Relaxed structures: LaAlO3

Hydrostatic pressure was applied to LaAlO3. The atoms and the lattice relaxed at each pressure.

LaAlO3 (R-3c), at 6 GPa, relaxed in PBEsol (VASP):
{"group": "R-3c", "cell": {"a": 5.301, "c": 12.928}, "sites": [["Al", "6b", 0, 0, 0], ["La", "6a", 0, 0, 0.25], ["O", "18e", 0, 0.4682, 0.25]]}

LaAlO3 (R-3c), at 12 GPa, relaxed in PBEsol (VASP):
{"group": "R-3c", "cell": {"a": 5.254, "c": 12.825}, "sites": [["Al", "6b", 0, 0, 0], ["La", "6a", 0, 0, 0.25], ["O", "18e", 0, 0.4728, 0.25]]}
